Mo4Cr2TlO17 (P-3m1)

The starting structure is that of Mo6TlO17 (P-3m1), with the Mo on one of its sites replaced by Cr.

Method
VASP relaxed the atoms and the lattice in PBE+U, with PBE PAW potentials (O, Cr_pv, Mo_pv, Tl_d), a 520 eV cutoff, Gaussian smearing of 0.05 eV, U = 3.7 eV on Cr d, U = 4.38 eV on Mo d and 5×5×2 k-points along the computed cell's own vectors. r2SCAN was run once at that geometry, with no U, from the same starting spins. Its potential for Cr has the 3p shell in the core. The spins are collinear and spin–orbit coupling is left out, so no moment has an orbital part. An atom's moment is the part within a sphere round it, so the atoms' moments needn't add up to the cell's. In a test, such moments on V to Ni lay typically 0.2 to 0.4 μB from measured ordered moments. In a test, a search of spin orders like the one below ended with antiparallel spins for three in four known antiferromagnets, and with parallel ones for seven in eight ferromagnets.

Computing times, on virtual CPUs of a shared Intel Xeon server
Method | k-points | Work | Runs | Total CPU time
PBE+U (VASP) | 5×5×2 | 1 cell of 24 atoms, relaxed | 5 | 5.2 h
r2SCAN (VASP) | 5×5×2 | 1 cell of 24 atoms, fixed geometry | 1 | 97 min
A total includes any relaxation, mostly from another method's geometry, and further runs for band edges, spin states, other properties or references, whose cells and meshes can differ.

A machine-learned potential finds that the relaxed structure, once disturbed, distorts and gains about 38 meV per atom or more. In a metal, r2SCAN tends to overstate moments. The PBE+U formation energy is against the pure elements, each relaxed by the same method but with no U on Cr or Mo. It includes the fitted corrections of Wang et al. (2021) that the Materials Project uses: −0.687 eV for each O, −1.999 eV for each Cr and −3.202 eV for each Mo. In a test on known compounds, such values lay typically 0.05 eV per atom from measured enthalpies, and over 0.18 in one case of ten. It doesn't show whether the crystal is stable against other compounds.

Results
Net spin moment of the 24-atom cell: PBE+U gives 3.00 μB, r2SCAN gives 3.00 μB
Formation energy: PBE+U gives −1.846 eV/atom
Volume: PBE+U gives 15.68 Å³ per atom

In PBE+U the state given has parallel spins, and no gap or one of under 0.1 eV. Its spins started with sizes of 4 μB on Cr and 1 μB on Mo. The crystal was first relaxed from a start with parallel spins, and one other pattern of signs was then tried at that geometry. The first state is the one given. The other had antiparallel spins that cancel, and lay 54 meV per atom of Cr above it. An order that wasn't tried may lie lower. The relaxation kept the symmetry of the atoms and their starting spins. Any distortions of under 0.02 Å were then averaged out.

Structure
The crystal is trigonal, P-3m1 (No. 164), with a = 5.498 Å, c = 14.373 Å. These and the sites are of the conventional cell, and the computed one has 24 atoms.

Element | Site | Position | Spin moment in PBE+U (μB) | Spin moment in r2SCAN (μB)
O | 3f | 0, 1/2, 1/2 | −0.18 | −0.08
O | 2d | 2/3, 1/3, 0.0335 | 0.00 | 0.01
O | 6i | 0.1674, 0.3347, 0.3505 | −0.20 | −0.19
O | 6i | 0.3133, 0.1567, 0.1930 | −0.02 | −0.01
Cr | 2c | 0, 0, 0.2834 | 2.24 | 1.98
Mo | 2d | 1/3, 2/3, 0.4216 | 0.28 | 0.24
Mo | 2d | 2/3, 1/3, 0.1540 | 0.03 | 0.03
Tl | 1a | 0, 0, 0 | 0.00 | 0.00